Relaxed structures: MnB2

One point defect at a time was put into MnB2: B vacancy; Mn vacancy. The perfect cell has 24 atoms. Its lattice was held, and the atoms relaxed.

A neutral B vacancy in MnB2 (P6/mmm), 24-atom cell, spin-polarized, relaxed in PBEsol (VASP):
{"group": "P-6m2", "cell": {"a": 5.974, "c": 5.761}, "sites": [["B", "1c", "1/3", "2/3", 0], ["B", "1d", "1/3", "2/3", 0.5], ["B", "1f", "2/3", "1/3", 0.5], ["B", "3j", 0.1662, 0.3325, 0], ["B", "3j", 0.3441, 0.1721, 0], ["B", "3k", 0.1658, 0.3316, 0.5], ["B", "3k", 0.335, 0.1675, 0.5], ["Mn", "2g", 0, 0, 0.2472], ["Mn", "6n", 0.0021, 0.5011, 0.2481]]}

A neutral Mn vacancy in MnB2 (P6/mmm), 24-atom cell, spin-polarized, relaxed in PBEsol (VASP):
{"group": "P6/mmm", "cell": {"a": 5.974, "c": 5.761}, "sites": [["B", "4h", "1/3", "2/3", 0.2527], ["B", "12o", 0.1654, 0.3309, 0.242], ["Mn", "1b", 0, 0, 0.5], ["Mn", "3f", 0, 0.5, 0], ["Mn", "3g", 0, 0.5, 0.5]]}
